Tetragonal Ni12SnSi3 from first principles

This crystal was modelled from Ni12AlSi3 (P4/mmm) by replacing Al by Sn.

Our DFT code relaxed the cell in r2SCAN, with our DFT code's soft PAW datasets, plane waves to 500 eV, Gaussian smearing of 0.1 eV. A copy was also relaxed with the hybrid HSE06 (our DFT code), PBEsol (our DFT code) and the machine-learned potential SevenNet-0.

Computing times, on virtual CPUs of a shared AMD EPYC server
Method | k-points | One run
r2SCAN (our DFT code) | 9×9×2 | 80 s on 1 CPU
r2SCAN (VASP) | 9×9×2 | not given
PBEsol (our DFT code) | 9×9×2 | 49 s on 1 CPU
r2SCAN (our DFT code, second run) | 9×9×2 | 49 s on 1 CPU
HSE06 (our DFT code) | 9×9×2 | 1.7 min on 8 CPUs
SevenNet-0 | n/a | under 1 s on 1 CPU
One run is the wall time to compute the 16-atom cell from scratch, at fixed geometry with those k-points, plus any analysis of its bands, orbitals and charges, which differs between methods.

The properties listed below are for a state with no moment on Ni. HSE06 tends to make a metal's bands too wide and its moments too large, so a GGA is often nearer to measurement. The density of states is a broadened average over interpolated bands, and can be 20% or more from the value at the Fermi level itself.

data_Ni12SnSi3
_symmetry_space_group_name_H-M 'P4/mmm'
_symmetry_Int_Tables_number 123
_cell_length_a 3.532
_cell_length_b 3.532
_cell_length_c 14.024
_cell_angle_alpha 90
_cell_angle_beta 90
_cell_angle_gamma 90
loop_
_atom_site_label
_atom_site_fract_x
_atom_site_fract_y
_atom_site_fract_z
Sn1 0.5 0.5 0
Si1 0.5 0.5 0.5
Si2 0.5 0.5 0.2575
Ni1 0 0 0
Ni2 0 0 0.5
Ni3 0 0 0.2585
Ni4 0 0.5 0.139
Ni5 0 0.5 0.379

At 0 K, PBEsol finds no imaginary vibration at the zone centre, though SevenNet-0 finds it unstable, with imaginary vibration in a supercell of 64 atoms (down to 75i cm⁻¹).

Property | r2SCAN | HSE06 | PBEsol | SevenNet-0
Formation energy (eV/atom) | −0.346 | −0.329 | −0.440 | −0.379
Volume per atom (Å³) | 10.93 | 10.90 | 10.88 | 11.27
Bulk modulus (GPa) | n/a | n/a | 225 | 190
Density of states within 0.4 eV of E_F (states/eV per atom) | 0.61 | 0.41 | 0.65 | n/a
Shear modulus (GPa) | n/a | n/a | 106 | 58
Debye temperature from elasticity (K) | n/a | n/a | 526 | 393
Highest phonon at Γ (cm⁻¹) | n/a | n/a | 337 | 281

It has no band gap in r2SCAN, and the states at the Fermi level are mainly Ni d. It has none in HSE06 either.